Relaxed structures: Ti2TaMo3

Films of Ti2TaMo3 with (11-20) faces were cut to different thicknesses. Each has the bulk's composition, and bare surfaces. The in-plane lattice was held at the bulk's, and all atoms relaxed.

Ti2TaMo3 (P3m1), relaxed in r2SCAN:
{"group": "P3m1", "cell": {"a": 4.575, "c": 5.343}, "sites": [["Mo", "1a", 0, 0, 0.1615], ["Mo", "1b", "1/3", "2/3", 0.504], ["Mo", "1c", "2/3", "1/3", 0.3313], ["Ta", "1a", 0, 0, 0.6649], ["Ti", "1b", "1/3", "2/3", 0.0051], ["Ti", "1c", "2/3", "1/3", 0.8332]]}

Ti2TaMo3 (P3m1), relaxed in PBEsol:
{"group": "P3m1", "cell": {"a": 4.531, "c": 5.32}, "sites": [["Mo", "1a", 0, 0, 0.1625], ["Mo", "1b", "1/3", "2/3", 0.5028], ["Mo", "1c", "2/3", "1/3", 0.3308], ["Ta", "1a", 0, 0, 0.6654], ["Ti", "1b", "1/3", "2/3", 0.0051], ["Ti", "1c", "2/3", "1/3", 0.8334]]}

The (11-20) surface of Ti2TaMo3 (P3m1), 4.5 Å film, relaxed in r2SCAN:
12
Lattice="5.3443 0 0 0 7.9235 0 0 0 15.2632" pbc="T T F"
Ti 5.313 1.349 6.539
Ta 1.796 3.944 6.549
Ti 0.912 6.604 6.46
Mo 2.614 1.297 6.62
Mo 4.498 3.993 6.633
Mo 3.571 6.583 6.672
Mo 4.498 0.031 8.631
Mo 3.571 2.621 8.591
Mo 2.614 5.259 8.643
Ti 5.313 5.311 8.724
Ta 1.796 7.906 8.714
Ti 0.912 2.642 8.804

The (11-20) surface of Ti2TaMo3 (P3m1), 4.5 Å film, relaxed in PBEsol:
12
Lattice="5.3199 0 0 0 7.8471 0 0 0 15.2632" pbc="T T F"
Ti 5.292 1.332 6.54
Ta 1.786 3.904 6.542
Ti 0.906 6.539 6.49
Mo 2.612 1.291 6.636
Mo 4.471 3.951 6.651
Mo 3.554 6.523 6.676
Mo 4.471 0.028 8.613
Mo 3.554 2.6 8.588
Mo 2.612 5.215 8.628
Ti 5.292 5.256 8.723
Ta 1.786 7.828 8.721
Ti 0.906 2.616 8.773

The (11-20) surface of Ti2TaMo3 (P3m1), 6.8 Å film, relaxed in r2SCAN:
18
Lattice="5.3443 0 0 0 7.9235 0 0 0 17.5264" pbc="T T F"
Ti 5.27 1.362 6.518
Ta 1.851 3.93 6.521
Ti 0.903 6.595 6.45
Mo 2.626 1.288 6.565
Mo 4.506 3.993 6.582
Mo 3.561 6.602 6.632
Ta 1.753 0.001 8.763
Mo 4.458 0.007 8.763
Mo 3.561 2.64 8.763
Ti 0.884 2.656 8.763
Ti 0.013 5.276 8.763
Mo 2.668 5.271 8.763
Mo 4.506 3.993 10.944
Mo 3.561 6.602 10.895
Mo 2.626 1.288 10.961
Ti 5.27 1.362 11.009
Ta 1.851 3.93 11.005
Ti 0.903 6.595 11.076

The (11-20) surface of Ti2TaMo3 (P3m1), 6.8 Å film, relaxed in PBEsol:
18
Lattice="5.3199 0 0 0 7.8471 0 0 0 17.5264" pbc="T T F"
Ti 5.247 1.348 6.531
Ta 1.833 3.893 6.535
Ti 0.9 6.531 6.473
Mo 2.623 1.277 6.59
Mo 4.478 3.955 6.61
Mo 3.551 6.54 6.648
Mo 4.437 0.008 8.763
Ti 0.878 2.629 8.763
Mo 3.545 2.614 8.763
Ti 0.011 5.223 8.763
Mo 2.658 5.219 8.763
Ta 1.748 7.845 8.763
Mo 2.623 1.277 10.936
Mo 4.478 3.955 10.916
Mo 3.551 6.54 10.878
Ti 5.247 1.348 10.996
Ta 1.833 3.893 10.991
Ti 0.9 6.531 11.053

The (11-20) surface of Ti2TaMo3 (P3m1), 9.1 Å film, relaxed in r2SCAN:
24
Lattice="5.3443 0 0 0 7.9235 0 0 0 19.7897" pbc="T T F"
Ti 0.914 6.59 6.434
Ti 5.271 1.363 6.518
Ta 1.843 3.932 6.541
Mo 2.624 1.307 6.589
Mo 4.494 3.992 6.611
Mo 3.581 6.598 6.645
Ta 1.768 0.008 8.735
Mo 4.462 0 8.745
Ti 5.338 5.266 8.742
Ti 0.889 2.647 8.764
Mo 3.564 2.64 8.771
Mo 2.663 5.275 8.761
Mo 2.663 1.313 11.029
Ti 5.338 1.305 11.047
Mo 4.462 3.961 11.045
Ti 0.889 6.609 11.026
Mo 3.564 6.602 11.018
Ta 1.768 3.97 11.055
Mo 3.581 2.637 13.144
Mo 4.494 0.03 13.179
Mo 2.624 5.268 13.2
Ta 1.843 7.894 13.249
Ti 5.271 5.325 13.272
Ti 0.914 2.628 13.356

The (11-20) surface of Ti2TaMo3 (P3m1), 9.1 Å film, relaxed in PBEsol:
24
Lattice="5.3199 0 0 0 7.8471 0 0 0 19.7897" pbc="T T F"
Ti 5.244 1.348 6.538
Ti 0.909 6.525 6.467
Mo 2.624 1.298 6.621
Ta 1.83 3.899 6.561
Mo 4.47 3.948 6.643
Mo 3.567 6.537 6.673
Ta 1.758 0.003 8.75
Mo 4.439 0.002 8.755
Ti 0.881 2.621 8.764
Mo 3.548 2.614 8.778
Mo 2.654 5.224 8.77
Ti 5.316 5.218 8.754
Mo 2.654 1.3 11.02
Ti 5.316 1.294 11.035
Ta 1.758 3.926 11.04
Mo 4.439 3.925 11.034
Ti 0.881 6.545 11.026
Mo 3.548 6.537 11.011
Mo 4.47 0.025 13.147
Mo 3.567 2.613 13.117
Mo 2.624 5.222 13.168
Ta 1.83 7.823 13.229
Ti 0.909 2.601 13.322
Ti 5.244 5.271 13.252
